Relaxed structures: YRu3B2

The amount of P in YRu3B2 was varied, by putting it in place of one B atom in cells of 36, 18 and 12 atoms. In each cell the atoms and the lattice relaxed.

YRu3B2 (P6/mmm), relaxed in revPBE (Quantum ESPRESSO):
{"group": "P6/mmm", "cell": {"a": 5.522, "c": 3.035}, "sites": [["B", "2c", "1/3", "2/3", 0], ["Ru", "3g", 0, 0.5, 0.5], ["Y", "1a", 0, 0, 0]]}

YRu3B2 (P6/mmm), relaxed in LAK (VASP):
{"group": "P6/mmm", "cell": {"a": 5.539, "c": 3.041}, "sites": [["B", "2c", "1/3", "2/3", 0], ["Ru", "3g", 0, 0.5, 0.5], ["Y", "1a", 0, 0, 0]]}

P substituting for B in YRu3B2 (P6/mmm), 8.33% P, relaxed in r2SCAN (VASP):
{"group": "R32", "cell": {"a": 9.54, "c": 18.242}, "sites": [["B", "3a", 0, 0, 0], ["B", "6c", 0, 0, 0.1683], ["B", "6c", 0, 0, 0.3316], ["B", "9d", 0, 0.3257, 0], ["B", "9e", 0, 0.3383, 0.5], ["P", "3b", 0, 0, 0.5], ["Ru", "18f", 0.0001, 0.1656, 0.085], ["Ru", "18f", 0.0004, 0.1677, 0.25], ["Ru", "18f", 0.0008, 0.1703, 0.4121], ["Y", "9d", 0, 0.6752, 0], ["Y", "9e", 0, 0.6687, 0.5]]}

P substituting for B in YRu3B2 (P6/mmm), 8.33% P, relaxed in PBEsol (VASP):
{"group": "R32", "cell": {"a": 9.484, "c": 18.121}, "sites": [["B", "3a", 0, 0, 0], ["B", "6c", 0, 0, 0.1686], ["B", "6c", 0, 0, 0.3313], ["B", "9d", 0, 0.3246, 0], ["B", "9e", 0, 0.3362, 0.5], ["P", "3b", 0, 0, 0.5], ["Ru", "18f", 0.0002, 0.1655, 0.0853], ["Ru", "18f", 0.0005, 0.168, 0.25], ["Ru", "18f", 0.0011, 0.1706, 0.4116], ["Y", "9d", 0, 0.6764, 0], ["Y", "9e", 0, 0.6695, 0.5]]}

P substituting for B in YRu3B2 (P6/mmm), 16.7% P, relaxed in r2SCAN (VASP):
{"group": "R32", "cell": {"a": 9.581, "c": 9.18}, "sites": [["B", "6c", 0, 0, 0.3393], ["B", "9d", 0, 0.3315, 0], ["P", "3a", 0, 0, 0], ["Ru", "9e", 0, 0.1682, 0.5], ["Ru", "18f", 0.0004, 0.1691, 0.8226], ["Y", "9d", 0, 0.6726, 0]]}

P substituting for B in YRu3B2 (P6/mmm), 16.7% P, relaxed in PBEsol (VASP):
{"group": "R32", "cell": {"a": 9.521, "c": 9.126}, "sites": [["B", "6c", 0, 0, 0.1594], ["B", "9e", 0, 0.3283, 0.5], ["P", "3b", 0, 0, 0.5], ["Ru", "9d", 0, 0.1688, 0], ["Ru", "18f", 0.0004, 0.1691, 0.321], ["Y", "9e", 0, 0.6745, 0.5]]}

P substituting for B in YRu3B2 (P6/mmm), 25% P, relaxed in r2SCAN (VASP):
12
Lattice="5.5663 0 0 -2.7831 4.8205 0 0 0 6.1397" pbc="T T T"
Y 0 0 0
B 2.783 1.607 0
P 0 3.214 0
Ru 2.783 0.026 1.584
Ru 1.415 2.397 1.584
Ru 4.152 2.397 1.584
Y 0 0 3.07
B 2.783 1.607 3.07
B 0 3.214 3.07
Ru 2.783 0.026 4.555
Ru 1.415 2.397 4.555
Ru 4.152 2.397 4.555

P substituting for B in YRu3B2 (P6/mmm), 25% P, relaxed in PBEsol (VASP):
12
Lattice="5.5329 0 0 -2.7664 4.7916 0 0 0 6.1051" pbc="T T T"
Y 0 0 0
B 2.766 1.597 0
P 0 3.194 0
Ru 2.766 0.028 1.58
Ru 1.407 2.382 1.58
Ru 4.126 2.382 1.58
Y 0 0 3.053
B 2.766 1.597 3.053
B 0 3.194 3.053
Ru 2.766 0.028 4.525
Ru 1.407 2.382 4.525
Ru 4.126 2.382 4.525

P substituting for B in YRu3B2 (P6/mmm), 25% P, relaxed in revPBE (Quantum ESPRESSO):
12
Lattice="5.606 0 0 -2.803 4.8549 0 0 0 6.1799" pbc="T T T"
Y 0 0 0
B 2.803 1.618 0
P 0 3.237 0
Ru 2.803 0.028 1.599
Ru 1.426 2.413 1.599
Ru 4.18 2.413 1.599
Y 0 0 3.09
B 2.803 1.618 3.09
B 0 3.237 3.09
Ru 2.803 0.028 4.58
Ru 1.426 2.413 4.58
Ru 4.18 2.413 4.58

P substituting for B in YRu3B2 (P6/mmm), 25% P, relaxed in LAK (VASP):
12
Lattice="5.6179 0 0 -2.809 4.8653 0 0 0 6.1956" pbc="T T T"
Y 0 0 0
B 2.809 1.622 0
P 0 3.244 0
Ru 2.809 0.025 1.593
Ru 1.426 2.42 1.593
Ru 4.192 2.42 1.593
Y 0 0 3.098
B 2.809 1.622 3.098
B 0 3.244 3.098
Ru 2.809 0.025 4.602
Ru 1.426 2.42 4.602
Ru 4.192 2.42 4.602
